Relaxed structures: In4Ga3As3Sb4

In In4Ga3As3Sb4, one In atom in 8 (site 1 of 4) was replaced by Zn or Cd. All runs used one cell of 28 atoms, in which the atoms and the lattice relaxed.

In4Ga3As3Sb4 (P1), relaxed in r2SCAN:
28
Lattice="0.0003 -8.7443 -0.0005 9.542 -2.1864 -0.0145 5.5092 2.1864 9.8811" pbc="T T T"
In 0.106 -4.37 0.085
In 0.106 0.002 0.085
Sb 7.925 -8.744 0.26
Sb 7.925 -4.371 0.261
In 3.5 -6.557 1.488
In 3.5 -2.185 1.488
As 2.039 -4.372 1.908
As 2.039 0 1.908
Ga 7.078 -8.745 2.76
Ga 7.078 -4.373 2.761
Sb 5.657 -6.56 3.274
Sb 5.657 -2.187 3.274
Ga 10.656 -6.558 4.202
Ga 10.656 -2.186 4.202
Sb 9.144 -8.745 4.424
Sb 9.143 -4.373 4.425
In 4.4 -6.557 5.808
In 4.4 -2.185 5.808
As 12.416 -6.558 5.988
As 12.416 -2.186 5.988
In 7.895 -4.373 6.959
In 7.894 -0.001 6.959
As 6.468 -6.56 7.457
As 6.468 -2.188 7.457
Ga 11.503 -6.558 8.295
Ga 11.503 -2.186 8.296
Sb 10.058 -4.373 8.746
Sb 10.058 -0.001 8.746

In4Ga3As3Sb4 (P1), relaxed in PBEsol:
28
Lattice="0.0007 -8.7049 -0.0009 9.5105 -2.177 -0.013 5.4926 2.1768 9.8516" pbc="T T T"
In 0.113 -4.35 0.088
In 0.112 0.003 0.088
Sb 7.895 -8.704 0.256
Sb 7.895 -4.352 0.256
In 3.493 -6.527 1.484
In 3.493 -2.175 1.484
As 2.034 -4.352 1.903
As 2.034 0 1.904
Ga 7.055 -8.706 2.75
Ga 7.055 -4.354 2.75
Sb 5.638 -6.531 3.27
Sb 5.637 -2.178 3.27
Ga 10.623 -6.528 4.193
Ga 10.623 -2.175 4.193
Sb 9.112 -8.706 4.41
Sb 9.112 -4.353 4.41
In 4.388 -6.527 5.795
In 4.387 -2.174 5.795
As 12.377 -6.529 5.968
As 12.377 -2.176 5.969
In 7.869 -4.354 6.934
In 7.869 -0.001 6.934
As 6.447 -6.531 7.438
As 6.447 -2.178 7.438
Ga 11.465 -6.529 8.268
Ga 11.465 -2.177 8.268
Sb 10.021 -4.354 8.72
Sb 10.02 -0.002 8.721

In4Ga3As3Sb4 (P1), relaxed in r2SCAN+rVV10:
28
Lattice="0.0006 -8.7047 -0.0005 9.4949 -2.1768 -0.0139 5.4825 2.1764 9.8325" pbc="T T T"
In 0.108 -4.351 0.091
In 0.108 0.002 0.091
Sb 7.885 -8.704 0.254
Sb 7.884 -4.352 0.254
In 3.487 -6.528 1.482
In 3.487 -2.175 1.482
As 2.034 -4.352 1.901
As 2.034 0 1.901
Ga 7.043 -8.705 2.743
Ga 7.042 -4.353 2.743
Sb 5.633 -6.53 3.264
Sb 5.632 -2.177 3.264
Ga 10.605 -6.528 4.183
Ga 10.604 -2.176 4.183
Sb 9.101 -8.706 4.398
Sb 9.1 -4.353 4.398
In 4.377 -6.527 5.785
In 4.377 -2.175 5.785
As 12.354 -6.529 5.958
As 12.354 -2.176 5.958
In 7.852 -4.354 6.918
In 7.852 -0.001 6.918
As 6.437 -6.531 7.424
As 6.436 -2.178 7.424
Ga 11.443 -6.529 8.253
Ga 11.442 -2.177 8.253
Sb 10.005 -4.354 8.701
Sb 10.005 -0.001 8.701

Zn substituting for In (site 1 of 4) in In4Ga3As3Sb4 (P1), 1 in 8, relaxed in r2SCAN:
28
Lattice="0.0007 -8.5936 -0.001 9.5649 -2.1492 -0.0315 5.5048 2.1491 9.8289" pbc="T T T"
Zn 0.191 -8.592 0.065
In 0.09 -4.295 0.088
Sb 8.01 -8.737 0.228
Sb 8.006 -4.155 0.224
In 3.473 -6.486 1.478
In 3.473 -2.105 1.474
As 1.914 0 1.819
As 2.029 -4.296 1.894
Ga 7.113 -8.604 2.696
Ga 7.102 -4.288 2.691
Sb 5.661 -6.451 3.227
Sb 5.642 -2.146 3.246
Ga 10.681 -2.148 4.132
Ga 10.673 -6.445 4.162
Sb 9.133 -8.596 4.403
Sb 9.13 -4.296 4.4
In 4.452 -6.443 5.792
In 4.405 -2.148 5.783
As 12.43 -6.456 5.94
As 12.429 -2.138 5.927
In 7.902 -4.338 6.942
In 7.873 0.041 6.929
As 6.47 -2.155 7.425
As 6.417 -6.44 7.545
Ga 11.556 -6.458 8.261
Ga 11.554 -2.137 8.251
Sb 10.088 -4.298 8.709
Sb 10.05 -0.001 8.692

Zn substituting for In (site 1 of 4) in In4Ga3As3Sb4 (P1), 1 in 8, relaxed in PBEsol:
28
Lattice="0.0006 -8.5507 -0.0016 9.5203 -2.1383 -0.0301 5.4806 2.139 9.7891" pbc="T T T"
Zn 0.198 -8.549 0.07
In 0.08 -4.273 0.094
Sb 7.976 -8.707 0.219
Sb 7.972 -4.12 0.215
In 3.461 -6.453 1.475
In 3.463 -2.094 1.472
As 1.905 0 1.811
As 2.019 -4.273 1.883
Ga 7.08 -8.563 2.678
Ga 7.069 -4.266 2.673
Sb 5.637 -6.419 3.217
Sb 5.617 -2.136 3.242
Ga 10.623 -6.412 4.145
Ga 10.633 -2.137 4.119
Sb 9.088 -8.553 4.384
Sb 9.085 -4.273 4.381
In 4.436 -6.408 5.769
In 4.387 -2.138 5.767
As 12.373 -6.424 5.913
As 12.375 -2.125 5.902
In 7.867 -4.317 6.911
In 7.832 0.042 6.895
As 6.44 -2.145 7.402
As 6.385 -6.407 7.523
Ga 11.502 -6.427 8.226
Ga 11.5 -2.124 8.215
Sb 10.04 -4.277 8.676
Sb 9.996 -0.001 8.657

Zn substituting for In (site 1 of 4) in In4Ga3As3Sb4 (P1), 1 in 8, relaxed in r2SCAN+rVV10:
28
Lattice="0.0009 -8.5492 -0.0007 9.5234 -2.1384 -0.0322 5.4799 2.1375 9.7825" pbc="T T T"
Zn 0.193 -8.548 0.07
In 0.09 -4.273 0.095
Sb 7.975 -8.695 0.221
Sb 7.971 -4.13 0.216
In 3.461 -6.454 1.473
In 3.463 -2.092 1.469
As 1.905 0 1.812
As 2.024 -4.273 1.887
Ga 7.082 -8.56 2.678
Ga 7.07 -4.266 2.673
Sb 5.639 -6.418 3.216
Sb 5.619 -2.135 3.237
Ga 10.627 -6.412 4.142
Ga 10.636 -2.138 4.113
Sb 9.094 -8.552 4.378
Sb 9.089 -4.274 4.375
In 4.433 -6.409 5.768
In 4.385 -2.138 5.762
As 12.374 -6.424 5.91
As 12.374 -2.127 5.897
In 7.865 -4.317 6.904
In 7.834 0.042 6.889
As 6.441 -2.144 7.395
As 6.387 -6.407 7.515
Ga 11.503 -6.426 8.219
Ga 11.501 -2.126 8.208
Sb 10 -0.002 8.648
Sb 10.041 -4.277 8.667

Cd substituting for In (site 1 of 4) in In4Ga3As3Sb4 (P1), 1 in 8, relaxed in r2SCAN:
28
Lattice="0.0027 -8.6255 0.001 9.6135 -2.1594 -0.0197 5.5439 2.1534 9.8942" pbc="T T T"
Cd 0.212 -8.623 0.103
In 0.108 -4.312 0.076
Sb 7.961 -8.678 0.248
Sb 7.963 -4.267 0.257
In 3.532 -6.483 1.495
In 3.538 -2.143 1.5
As 2.046 -4.313 1.904
As 2.065 -0.003 1.941
Ga 7.137 -8.624 2.746
Ga 7.154 -4.32 2.755
Sb 5.691 -6.465 3.275
Sb 5.699 -2.168 3.287
Ga 10.737 -6.474 4.197
Ga 10.775 -2.157 4.207
Sb 9.207 -8.641 4.417
Sb 9.216 -4.306 4.425
In 4.452 -6.47 5.818
In 4.428 -2.157 5.821
As 12.492 -6.479 5.992
As 12.498 -2.156 6.018
In 7.935 -4.34 6.942
In 7.937 0.021 6.942
As 6.49 -6.474 7.472
As 6.504 -2.16 7.461
Ga 11.578 -6.467 8.306
Ga 11.577 -2.166 8.322
Sb 10.09 -4.319 8.749
Sb 10.097 -0.004 8.75

Cd substituting for In (site 1 of 4) in In4Ga3As3Sb4 (P1), 1 in 8, relaxed in PBEsol:
28
Lattice="0.0014 -8.5801 -0.0011 9.5722 -2.1466 -0.0197 5.5211 2.1454 9.8512" pbc="T T T"
Cd 0.212 -8.577 0.107
In 0.101 -4.289 0.081
Sb 7.93 -8.642 0.238
Sb 7.933 -4.23 0.246
In 3.52 -6.447 1.488
In 3.528 -2.13 1.494
As 2.037 -4.288 1.892
As 2.053 -0.001 1.926
Ga 7.105 -8.577 2.725
Ga 7.125 -4.296 2.736
Sb 5.666 -6.429 3.264
Sb 5.675 -2.156 3.278
Ga 10.692 -6.437 4.177
Ga 10.731 -2.143 4.19
Sb 9.164 -8.593 4.393
Sb 9.175 -4.28 4.403
In 4.435 -6.433 5.795
In 4.411 -2.144 5.8
As 12.439 -6.442 5.962
As 12.447 -2.14 5.99
In 7.9 -4.316 6.907
In 7.901 0.025 6.907
As 6.476 -2.147 7.433
As 6.457 -6.437 7.453
Ga 11.528 -6.431 8.266
Ga 11.526 -2.152 8.284
Sb 10.043 -4.294 8.71
Sb 10.048 -0.001 8.711

Cd substituting for In (site 1 of 4) in In4Ga3As3Sb4 (P1), 1 in 8, relaxed in r2SCAN+rVV10:
28
Lattice="0.0021 -8.5773 0.0002 9.5741 -2.1467 -0.02 5.5212 2.1427 9.8478" pbc="T T T"
Cd 0.217 -8.574 0.111
In 0.108 -4.288 0.082
Sb 7.927 -8.633 0.239
Sb 7.93 -4.237 0.248
In 3.523 -6.445 1.488
In 3.529 -2.132 1.493
As 2.039 -4.288 1.896
As 2.062 -0.002 1.936
Ga 7.107 -8.576 2.726
Ga 7.127 -4.295 2.737
Sb 5.67 -6.427 3.264
Sb 5.677 -2.156 3.277
Ga 10.695 -6.437 4.177
Ga 10.734 -2.144 4.19
Sb 9.168 -8.592 4.389
Sb 9.179 -4.281 4.399
In 4.432 -6.432 5.795
In 4.408 -2.144 5.798
As 12.438 -6.442 5.962
As 12.445 -2.142 5.99
In 7.898 -4.315 6.902
In 7.9 0.022 6.901
As 6.46 -6.436 7.443
As 6.475 -2.147 7.43
Ga 11.527 -6.43 8.263
Ga 11.526 -2.153 8.282
Sb 10.043 -4.294 8.705
Sb 10.049 -0.003 8.706
